Crystal record: NbCu2Al (P63/mmc)

NbCu2Al was modelled from TiCu2Al (P63/mmc) by replacing Ti by Nb.

How was it computed?
Our DFT code relaxed the cell in r2SCAN, with our DFT code's soft PAW datasets, plane waves to 500 eV, Gaussian smearing of 0.1 eV. A copy was also relaxed with PBEsol (our DFT code).

Computing times, on virtual CPUs of a shared AMD EPYC server
Method | k-points | One run
r2SCAN (our DFT code) | 10×10×5 | 38 s on 1 CPU
PBEsol (our DFT code) | 10×10×5 | 24 s on 1 CPU
r2SCAN+D3(BJ)-ATM (our DFT code) | 10×10×5 | 30 s on 1 CPU
r2SCAN-L (VASP) | 10×10×5 | not given
HSE06 (our DFT code) | 8×8×4 | 90 s on 4 CPUs
HISS (our DFT code) | 8×8×4 | 56 s on 4 CPUs
PBEsol+DMFT (w2dynamics) | 12×12×6 | not given
One run is the wall time to compute the 8-atom cell from scratch, at fixed geometry with those k-points, plus any analysis of its bands, orbitals and charges, which differs between methods. DMFT's k-points and times are for primitive cells, which can have fewer atoms, and one run covers its bands and all the iterations of its loop.

The resistivity is only the part that phonons cause in a perfect, ordered crystal, by the Boltzmann equation with harmonic phonons and no thermal expansion. In tests, half of 74 compounds measured 1.1 to 2 times r2SCAN's value, or 1.2 to 2.1 times PBEsol's, in part from their defects. A quarter measured more, carbides often several times as much, and a few about a third less than was computed. The mean over directions is the inverse of the mean conductivity, and is near a polycrystal's value.

Where are the atoms?
The crystal is hexagonal (P63/mmc). Its primitive cell in POSCAR format:
NbCu2Al
1.0
4.0882 0 0
-2.0441 3.5405 0
0 0 7.8434
Al Nb Cu
2 2 4
Direct
0 0 0
0 0 0.5
0.3333 0.6667 0.25
0.6667 0.3333 0.75
0.3333 0.6667 0.5926
0.6667 0.3333 0.4074
0.6667 0.3333 0.0926
0.3333 0.6667 0.9074

What does the calculation predict?
Formation energy (eV/atom): r2SCAN gives −0.119, PBEsol gives −0.106
Volume per atom (Å³): r2SCAN gives 14.19, PBEsol gives 14.01
Resistivity from phonons at 300 K (mean over directions), in μΩ cm: PBEsol gives 28.5
Bulk modulus (GPa): PBEsol gives 166

It has no band gap in r2SCAN, and the states at the Fermi level are mainly Nb d. It has none in HSE06 or HISS either. Dynamical mean-field theory (PBEsol+DMFT in w2dynamics; U = 3 eV and J = 0.48 eV on Nb d) describes the paramagnet at 600 K. Such results depend on U and J. The paramagnet is a Fermi liquid. It has a mass enhancement of 1.1 and no large unscreened d moment.

What is known of its stability?
At 0 K, r2SCAN finds no imaginary vibration in a supercell of 256 atoms.